Relaxed structures: SiGe

In SiGe, one Si atom in 16 (site 3 of 5) was replaced by Mg, P or Co. All runs used one cell of 32 atoms, in which the atoms and the lattice relaxed.

SiGe (Pmm2), relaxed in r2SCAN+rVV10:
{"group": "Pmm2", "cell": {"a": 3.916, "b": 15.659, "c": 5.532}, "sites": [["Ge", "1a", 0, 0, 0.2468], ["Ge", "1d", 0.5, 0.5, 0.0074], ["Ge", "2g", 0, 0.2491, 0.2566], ["Ge", "2h", 0.5, 0.2465, 0.9964], ["Ge", "2h", 0.5, 0.3746, 0.7455], ["Si", "1b", 0, 0.5, 0.2559], ["Si", "1c", 0.5, 0, 0.9952], ["Si", "2g", 0, 0.1235, 0.5053], ["Si", "2g", 0, 0.3764, 0.4972], ["Si", "2h", 0.5, 0.1217, 0.7463]]}

Mg substituting for Si (site 3 of 5) in SiGe (Pmm2), 1 in 16, relaxed in r2SCAN:
32
Lattice="-3.9143 0.001 -5.5894 3.9143 0.001 -5.5894 0 -15.9191 0.0028" pbc="T T T"
Ge 0 -0.054 -9.804
Si 0 -7.765 -9.689
Ge 0 -3.89 -9.75
Ge 0 -12.097 -9.64
Si 0 -14.073 -8.357
Si 0 -5.853 -8.412
Si 0 -1.956 -8.362
Mg 0 -9.914 -8.331
Si -1.96 -14.026 -7.028
Si 1.96 -14.026 -7.028
Ge -1.958 -5.923 -7.038
Ge 1.958 -5.923 -7.038
Si -1.96 -1.936 -7.022
Si 1.96 -1.936 -7.022
Ge -2.235 -9.97 -6.827
Ge 2.235 -9.97 -6.827
Ge -2.031 -12.078 -5.598
Ge 2.031 -12.078 -5.598
Ge -1.97 -3.906 -5.628
Ge 1.97 -3.906 -5.628
Si -1.971 -0.019 -5.632
Si 1.971 -0.019 -5.632
Ge -2.016 -7.887 -5.544
Ge 2.016 -7.887 -5.544
Ge 0 -11.992 -4.209
Si 0 -7.929 -4.208
Ge 0 -3.955 -4.183
Ge 0 -0.013 -4.237
Si 0 -9.933 -2.933
Si 0 -13.976 -2.795
Si 0 -5.974 -2.844
Si 0 -1.968 -2.792

Mg substituting for Si (site 3 of 5) in SiGe (Pmm2), 1 in 16, relaxed in PBEsol:
32
Lattice="-3.9187 0.0017 -5.5872 3.9187 0.0017 -5.5872 0 -15.832 0.0048" pbc="T T T"
Ge 0 -3.855 -9.753
Ge 0 -0.047 -9.809
Ge 0 -12.035 -9.659
Si 0 -7.687 -9.737
Mg 0 -9.831 -8.374
Si 0 -5.815 -8.404
Si 0 -13.993 -8.338
Si 0 -1.934 -8.343
Si -1.961 -13.952 -7.021
Si 1.961 -13.952 -7.021
Ge -1.957 -5.897 -7.032
Ge 1.957 -5.897 -7.032
Si -1.961 -1.921 -7.017
Si 1.961 -1.921 -7.017
Ge -2.154 -9.924 -6.862
Ge 2.154 -9.924 -6.862
Ge -2.021 -12.009 -5.592
Ge 2.021 -12.009 -5.592
Ge -1.967 -3.885 -5.618
Ge 1.967 -3.885 -5.618
Si -1.968 -0.016 -5.62
Si 1.968 -0.016 -5.62
Ge -1.998 -7.863 -5.544
Ge 1.998 -7.863 -5.544
Ge 0 -11.922 -4.191
Si 0 -7.899 -4.186
Ge 0 -3.937 -4.169
Ge 0 -0.012 -4.227
Si 0 -9.883 -2.885
Si 0 -13.897 -2.778
Si 0 -5.952 -2.829
Si 0 -1.956 -2.777

Mg substituting for Si (site 3 of 5) in SiGe (Pmm2), 1 in 16, relaxed in r2SCAN+rVV10:
32
Lattice="-3.8967 0.002 -5.5713 3.8967 0.002 -5.5713 0 -15.8866 0.0058" pbc="T T T"
Ge 0 -0.051 -9.768
Ge 0 -3.878 -9.713
Ge 0 -12.055 -9.569
Si 0 -7.759 -9.623
Si 0 -5.832 -8.379
Si 0 -14.046 -8.319
Si 0 -1.948 -8.334
Mg 0 -9.886 -8.232
Si -1.959 -13.998 -7.006
Si 1.959 -13.998 -7.006
Ge -1.956 -5.91 -7.017
Ge 1.956 -5.91 -7.017
Si -1.955 -1.931 -7.003
Si 1.955 -1.931 -7.003
Ge -2.296 -9.951 -6.784
Ge 2.296 -9.951 -6.784
Ge -2.043 -12.061 -5.574
Ge 2.043 -12.061 -5.574
Ge -1.968 -3.896 -5.616
Ge 1.968 -3.896 -5.616
Si -1.968 -0.018 -5.618
Si 1.968 -0.018 -5.618
Ge -2.026 -7.864 -5.526
Ge 2.026 -7.864 -5.526
Ge 0 -11.972 -4.219
Si 0 -7.908 -4.22
Ge 0 -3.947 -4.179
Ge 0 -0.013 -4.234
Si 0 -9.913 -2.971
Si 0 -13.946 -2.798
Si 0 -5.962 -2.85
Si 0 -1.964 -2.794

P substituting for Si (site 3 of 5) in SiGe (Pmm2), 1 in 16, relaxed in r2SCAN:
32
Lattice="-3.9385 0.0014 -5.5292 3.9385 0.0014 -5.5292 0 -15.6388 0.004" pbc="T T T"
Ge 0 -15.626 -9.679
Ge 0 -11.729 -9.65
Si 0 -7.854 -9.645
Ge 0 -3.906 -9.627
P 0 -9.736 -8.299
Si 0 -5.916 -8.287
Si 0 -13.693 -8.222
Si 0 -1.928 -8.241
Ge -2.007 -9.773 -6.964
Ge 2.007 -9.773 -6.964
Si -1.982 -13.739 -6.925
Si 1.982 -13.739 -6.925
Ge -1.982 -5.854 -6.937
Ge 1.982 -5.854 -6.937
Si -1.974 -1.897 -6.928
Si 1.974 -1.897 -6.928
Ge -1.955 -11.772 -5.56
Ge 1.955 -11.772 -5.56
Si -1.972 -15.635 -5.543
Si 1.972 -15.635 -5.543
Ge -1.964 -7.826 -5.489
Ge 1.964 -7.826 -5.489
Ge -1.972 -3.849 -5.54
Ge 1.972 -3.849 -5.54
Ge 0 -0.002 -4.164
Ge 0 -11.755 -4.113
Si 0 -7.811 -4.124
Ge 0 -3.888 -4.107
Si 0 -9.749 -2.824
Si 0 -5.885 -2.782
Si 0 -13.714 -2.725
Si 0 -1.927 -2.721

P substituting for Si (site 3 of 5) in SiGe (Pmm2), 1 in 16, relaxed in PBEsol:
32
Lattice="-3.9242 -0.0001 -5.5193 3.9242 -0.0001 -5.5193 0 -15.6845 -0.0002" pbc="T T T"
Ge 0 -15.679 -9.667
Ge 0 -11.773 -9.638
Si 0 -7.874 -9.625
Ge 0 -3.917 -9.605
P 0 -9.769 -8.306
Si 0 -5.935 -8.28
Si 0 -13.74 -8.222
Si 0 -1.936 -8.231
Si -1.974 -13.79 -6.918
Si 1.974 -13.79 -6.918
Ge -1.985 -9.804 -6.942
Ge 1.985 -9.804 -6.942
Ge -1.974 -5.866 -6.921
Ge 1.974 -5.866 -6.921
Si -1.966 -1.899 -6.917
Si 1.966 -1.899 -6.917
Ge -1.941 -11.82 -5.558
Ge 1.941 -11.82 -5.558
Ge -1.953 -7.843 -5.48
Ge 1.953 -7.843 -5.48
Ge -1.965 -3.853 -5.533
Ge 1.965 -3.853 -5.533
Si -1.965 -0.001 -5.539
Si 1.965 -0.001 -5.539
Ge 0 -0.006 -4.158
Ge 0 -11.797 -4.098
Si 0 -7.829 -4.108
Ge 0 -3.897 -4.097
Si 0 -9.778 -2.828
Si 0 -5.898 -2.779
Si 0 -13.762 -2.724
Si 0 -1.932 -2.717

P substituting for Si (site 3 of 5) in SiGe (Pmm2), 1 in 16, relaxed in r2SCAN+rVV10:
32
Lattice="-3.929 0.0009 -5.5091 3.929 0.0009 -5.5091 0 -15.6146 0.0025" pbc="T T T"
Ge 0 -15.604 -9.645
Ge 0 -11.711 -9.617
Si 0 -7.842 -9.61
Ge 0 -3.901 -9.591
P 0 -9.723 -8.271
Si 0 -5.908 -8.258
Si 0 -13.672 -8.196
Si 0 -1.927 -8.212
Si -1.977 -13.718 -6.902
Si 1.977 -13.718 -6.902
Ge -1.999 -9.758 -6.937
Ge 1.999 -9.758 -6.937
Ge -1.977 -5.845 -6.91
Ge 1.977 -5.845 -6.91
Si -1.969 -1.895 -6.903
Si 1.969 -1.895 -6.903
Ge -1.949 -11.754 -5.541
Ge 1.949 -11.754 -5.541
Ge -1.959 -7.813 -5.47
Ge 1.959 -7.813 -5.47
Ge -1.967 -3.843 -5.52
Ge 1.967 -3.843 -5.52
Si -1.967 0.002 -5.525
Si 1.967 0.002 -5.525
Ge 0 -11.738 -4.099
Si 0 -7.798 -4.11
Ge 0 -3.883 -4.093
Ge 0 -0.003 -4.15
Si 0 -9.735 -2.817
Si 0 -5.875 -2.773
Si 0 -13.693 -2.718
Si 0 -1.925 -2.713

Co substituting for Si (site 3 of 5) in SiGe (Pmm2), 1 in 16, relaxed in r2SCAN:
32
Lattice="-3.9305 -0.002 -5.5168 3.9305 -0.002 -5.5168 0 -15.5876 -0.006" pbc="T T T"
Ge 0 -15.56 -9.674
Ge 0 -3.925 -9.607
Ge 0 -11.524 -9.546
Si 0 -7.996 -9.526
Si 0 -5.953 -8.276
Si 0 -13.6 -8.241
Co 0 -9.722 -8.164
Si 0 -1.93 -8.239
Ge -1.954 -9.742 -7.014
Ge 1.954 -9.742 -7.014
Si -1.976 -13.671 -6.927
Si 1.976 -13.671 -6.927
Ge -1.978 -5.862 -6.921
Ge 1.978 -5.862 -6.921
Si -1.972 -1.897 -6.917
Si 1.972 -1.897 -6.917
Si -1.968 -15.575 -5.551
Si 1.968 -15.575 -5.551
Ge -1.985 -11.705 -5.549
Ge 1.985 -11.705 -5.549
Ge -1.993 -7.834 -5.47
Ge 1.993 -7.834 -5.47
Ge -1.97 -3.855 -5.536
Ge 1.97 -3.855 -5.536
Ge 0 -15.583 -4.172
Ge 0 -11.699 -4.146
Si 0 -7.804 -4.149
Ge 0 -3.89 -4.111
Si 0 -9.722 -2.816
Si 0 -5.885 -2.789
Si 0 -13.649 -2.75
Si 0 -1.926 -2.736

Co substituting for Si (site 3 of 5) in SiGe (Pmm2), 1 in 16, relaxed in PBEsol:
32
Lattice="-3.9198 -0.0042 -5.5181 3.9198 -0.0042 -5.5181 0 -15.5587 -0.0123" pbc="T T T"
Ge 0 -15.53 -9.687
Ge 0 -11.488 -9.553
Ge 0 -3.929 -9.602
Si 0 -8.02 -9.505
Si 0 -13.572 -8.256
Si 0 -5.962 -8.283
Co 0 -9.723 -8.161
Si 0 -1.928 -8.245
Ge -1.934 -9.719 -7.021
Ge 1.934 -9.719 -7.021
Si -1.967 -13.648 -6.942
Si 1.967 -13.648 -6.942
Ge -1.973 -5.856 -6.921
Ge 1.973 -5.856 -6.921
Si -1.966 -1.89 -6.922
Si 1.966 -1.89 -6.922
Si -1.961 -15.544 -5.563
Si 1.961 -15.544 -5.563
Ge -1.98 -11.685 -5.561
Ge 1.98 -11.685 -5.561
Ge -1.998 -7.823 -5.464
Ge 1.998 -7.823 -5.464
Ge -1.966 -3.846 -5.544
Ge 1.966 -3.846 -5.544
Ge 0 -15.552 -4.182
Ge 0 -11.677 -4.152
Si 0 -7.795 -4.155
Ge 0 -3.886 -4.109
Si 0 -13.624 -2.757
Si 0 -9.704 -2.816
Si 0 -5.881 -2.795
Si 0 -1.92 -2.74

Co substituting for Si (site 3 of 5) in SiGe (Pmm2), 1 in 16, relaxed in r2SCAN+rVV10:
32
Lattice="-3.9199 -0.0029 -5.5032 3.9199 -0.0029 -5.5032 0 -15.5494 -0.0086" pbc="T T T"
Ge 0 -15.523 -9.653
Ge 0 -3.92 -9.583
Ge 0 -11.496 -9.526
Si 0 -7.983 -9.499
Si 0 -5.942 -8.255
Si 0 -13.567 -8.226
Si 0 -1.928 -8.22
Co 0 -9.703 -8.143
Ge -1.948 -9.717 -6.997
Ge 1.948 -9.717 -6.997
Si -1.97 -13.636 -6.913
Si 1.97 -13.636 -6.913
Ge -1.974 -5.849 -6.903
Ge 1.974 -5.849 -6.903
Si -1.967 -1.895 -6.9
Si 1.967 -1.895 -6.9
Si -1.963 -15.537 -5.54
Si 1.963 -15.537 -5.54
Ge -1.98 -11.676 -5.538
Ge 1.98 -11.676 -5.538
Ge -1.99 -7.815 -5.456
Ge 1.99 -7.815 -5.456
Ge -1.966 -3.847 -5.523
Ge 1.966 -3.847 -5.523
Ge 0 -15.545 -4.165
Ge 0 -11.67 -4.14
Si 0 -7.785 -4.142
Ge 0 -3.882 -4.102
Si 0 -9.699 -2.811
Si 0 -5.871 -2.783
Si 0 -13.615 -2.747
Si 0 -1.922 -2.731
